Crystal record: InAlBi2 (Pmmm)

This crystal was derived from InAlSb2 (Pmm2; itself made from InSb by substitution) by replacing Sb by Bi.

Method
Structure relaxed by PBE in the program VASP. Relaxed separately: the machine-learned potential PET-MAD-S 1.6.

Computing times, on virtual CPUs of a shared server
Method | k-points | One run
PBE (VASP) | 7×7×12 | 2.5 min on 1 CPU
revTPSS (VASP) | 7×7×12 | 3.9 min on 1 CPU
PET-MAD-S 1.6 | n/a | under 1 s on 1 CPU
One run is the wall time to compute the 4-atom cell from scratch, at fixed geometry with those k-points, plus any analysis of its bands, orbitals and charges, which differs between methods.

A machine-learned potential finds that this structure, once disturbed, distorts and gains at least 19 meV per atom. The density of states is a broadened average over interpolated bands, and can be 20% or more from the value at the Fermi level itself. The Fermi velocity is from interpolated bands, which at times puts it 10 to 20% too low. The k-mesh alone can make changes of about 3% in the density of states, so its trend here is hardly resolved.

Structure
The crystal is orthorhombic (Pmmm). Its primitive cell in POSCAR format:
InAlBi2
1.0
5.4643 0 0
0 6.1692 0
0 0 3.3863
Al In Bi
1 1 2
Direct
0 0 0.25
0.5 0.5 0.75
0 0.5 0.25
0.5 0 0.75

Stability
At 0 K, local-orbital RPBE in the program SIESTA finds no imaginary vibration at the zone centre, though PET-MAD-S 1.6 finds it unstable, with imaginary vibration at the zone centre (down to 27i cm⁻¹). In PBE it is unstable against its elements.

Properties
Formation energy (eV/atom): PBE gives 0.136, PET-MAD-S 1.6 gives 0.159
Volume per atom (Å³): PBE gives 28.54, PET-MAD-S 1.6 gives 27.86
Bulk modulus (GPa): PET-MAD-S 1.6 gives 50
Density of states at E_F (states/eV per atom): PBE gives 0.45
Mean Fermi velocity (10⁵ m/s): PBE gives 9.7

It has no band gap in PBE.